Relaxed structures: CrPt3

In CrPt3, one Pt atom in 24 (site 1 of 2) was replaced by Co or Ni. All runs used one cell of 32 atoms, in which the atoms and the lattice relaxed.

CrPt3 (I4/mmm), spin-polarized, relaxed in r2SCAN:
{"group": "I4/mmm", "cell": {"a": 3.881, "c": 7.872}, "sites": [["Cr", "2a", 0, 0, 0], ["Pt", "2b", 0, 0, 0.5], ["Pt", "4d", 0, 0.5, 0.25]]}

CrPt3 (I4/mmm), spin-polarized, relaxed in HSE06:
{"group": "I4/mmm", "cell": {"a": 3.876, "c": 7.906}, "sites": [["Cr", "2a", 0, 0, 0], ["Pt", "2b", 0, 0, 0.5], ["Pt", "4d", 0, 0.5, 0.25]]}

Co substituting for Pt (site 1 of 2) in CrPt3 (I4/mmm), 1 in 24, spin-polarized, relaxed in r2SCAN:
{"group": "I4/mmm", "cell": {"a": 7.756, "c": 15.668}, "sites": [["Co", "2b", 0, 0, 0.5], ["Cr", "4d", 0, 0.5, 0.25], ["Cr", "4e", 0, 0, 0.2504], ["Cr", "8h", 0.2489, 0.2489, 0], ["Pt", "2a", 0, 0, 0], ["Pt", "4c", 0, 0.5, 0], ["Pt", "8f", 0.25, 0.25, 0.25], ["Pt", "16n", 0, 0.2455, 0.3783], ["Pt", "16n", 0, 0.2517, 0.1252]]}

Co substituting for Pt (site 1 of 2) in CrPt3 (I4/mmm), 1 in 24, spin-polarized, relaxed in PBEsol:
{"group": "I4/mmm", "cell": {"a": 7.674, "c": 15.47}, "sites": [["Co", "2b", 0, 0, 0.5], ["Cr", "4d", 0, 0.5, 0.25], ["Cr", "4e", 0, 0, 0.2501], ["Cr", "8h", 0.2483, 0.2483, 0.5], ["Pt", "2a", 0, 0, 0], ["Pt", "4c", 0, 0.5, 0], ["Pt", "8f", 0.25, 0.25, 0.25], ["Pt", "16n", 0, 0.2453, 0.3782], ["Pt", "16n", 0, 0.2516, 0.1252]]}

Co substituting for Pt (site 1 of 2) in CrPt3 (I4/mmm), 1 in 24, spin-polarized, relaxed in HSE06:
{"group": "I4/mmm", "cell": {"a": 7.764, "c": 15.737}, "sites": [["Co", "2b", 0, 0, 0.5], ["Cr", "4d", 0, 0.5, 0.25], ["Cr", "4e", 0, 0, 0.2504], ["Cr", "8h", 0.2478, 0.2478, 0], ["Pt", "2a", 0, 0, 0], ["Pt", "4c", 0, 0.5, 0], ["Pt", "8f", 0.25, 0.25, 0.25], ["Pt", "16n", 0, 0.246, 0.3773], ["Pt", "16n", 0, 0.2517, 0.1255]]}

Ni substituting for Pt (site 1 of 2) in CrPt3 (I4/mmm), 1 in 24, spin-polarized, relaxed in r2SCAN (doubtful):
{"group": "I4/mmm", "cell": {"a": 7.75, "c": 15.654}, "sites": [["Cr", "4d", 0, 0.5, 0.25], ["Cr", "4e", 0, 0, 0.2506], ["Cr", "8h", 0.2498, 0.2498, 0.5], ["Ni", "2b", 0, 0, 0.5], ["Pt", "2a", 0, 0, 0], ["Pt", "4c", 0, 0.5, 0], ["Pt", "8f", 0.25, 0.25, 0.25], ["Pt", "16n", 0, 0.2461, 0.3783], ["Pt", "16n", 0, 0.2511, 0.125]]}

Ni substituting for Pt (site 1 of 2) in CrPt3 (I4/mmm), 1 in 24, spin-polarized, relaxed in PBEsol:
{"group": "I4/mmm", "cell": {"a": 7.674, "c": 15.45}, "sites": [["Cr", "4d", 0, 0.5, 0.25], ["Cr", "4e", 0, 0, 0.2505], ["Cr", "8h", 0.2486, 0.2486, 0.5], ["Ni", "2b", 0, 0, 0.5], ["Pt", "2a", 0, 0, 0], ["Pt", "4c", 0, 0.5, 0], ["Pt", "8f", 0.25, 0.25, 0.25], ["Pt", "16n", 0, 0.2461, 0.378], ["Pt", "16n", 0, 0.2511, 0.1252]]}
